Relaxed structures: YMn7O12

In YMn7O12, one Mn atom in 14 (4-fold site) was replaced by Pt or Pb. All runs used one cell of 40 atoms, in which the atoms and the lattice relaxed.

YMn7O12 (Im-3), spin-polarized, not the ground state, relaxed in PBEsol:
{"group": "Im-3", "cell": {"a": 7.319}, "sites": [["Mn", "6b", 0, 0, 0.5], ["Mn", "8c", 0.25, 0.25, 0.25], ["O", "24g", 0, 0.3034, 0.1749], ["Y", "2a", 0, 0, 0]]}

Pt substituting for Mn (4-fold site) in YMn7O12 (Im-3), 1 in 14, spin-polarized, not the ground state, relaxed in PBEsol:
{"group": "Pmmm", "cell": {"a": 7.301, "b": 7.31, "c": 7.418}, "sites": [["Mn", "8A", 0.2514, 0.2495, 0.2504], ["Mn", "1c", 0, 0, 0.5], ["Mn", "1d", 0.5, 0, 0.5], ["Mn", "1e", 0, 0.5, 0], ["Mn", "1f", 0.5, 0.5, 0], ["Mn", "1g", 0, 0.5, 0.5], ["O", "4u", 0, 0.3036, 0.1749], ["O", "4v", 0.5, 0.2055, 0.3341], ["O", "4w", 0.1756, 0, 0.306], ["O", "4x", 0.3244, 0.5, 0.1947], ["O", "4y", 0.2945, 0.1797, 0], ["O", "4z", 0.1944, 0.3248, 0.5], ["Pt", "1b", 0.5, 0, 0], ["Y", "1a", 0, 0, 0], ["Y", "1h", 0.5, 0.5, 0.5]]}

Pb substituting for Mn (4-fold site) in YMn7O12 (Im-3), 1 in 14, spin-polarized, not the ground state, relaxed in PBEsol:
40
Lattice="-7.45 0 -0.0004 0 -7.2375 0 0.0004 0 7.5662" pbc="T T T"
Y -7.229 -7.235 0.005
Mn -3.799 -7.235 0.006
O -5.192 -5.917 0.007
O -2.573 -5.724 0.004
Mn -7.344 -3.616 0.006
Mn -3.676 -3.616 0.006
O -2.573 -1.508 0.004
O -5.192 -1.315 0.007
O -7.429 -5.028 1.306
O -7.429 -2.204 1.306
O -5.007 -3.616 1.472
O -2.44 -3.616 1.592
O -1.398 -7.235 1.743
Mn -1.894 -5.422 1.81
Mn -1.894 -1.81 1.81
Mn -5.554 -5.396 1.891
Mn -5.554 -1.836 1.891
O -5.957 -7.235 2.091
O -3.727 -5.789 2.512
O -3.727 -1.443 2.512
Mn -3.846 -7.235 3.789
Pb -0.116 -7.235 3.789
O -6.029 -4.909 3.787
O -1.449 -4.934 3.792
Y -3.582 -3.616 3.789
Mn -0.016 -3.616 3.789
O -6.029 -2.322 3.787
O -1.449 -2.298 3.792
O -3.728 -5.789 5.065
O -3.728 -1.443 5.065
O -5.958 -7.235 5.487
Mn -5.554 -5.396 5.686
Mn -5.554 -1.836 5.686
O -1.398 -7.235 5.833
Mn -1.895 -5.422 5.767
Mn -1.895 -1.81 5.767
O -2.44 -3.616 5.986
O -5.006 -3.616 6.104
O -7.429 -5.028 6.273
O -7.429 -2.204 6.273
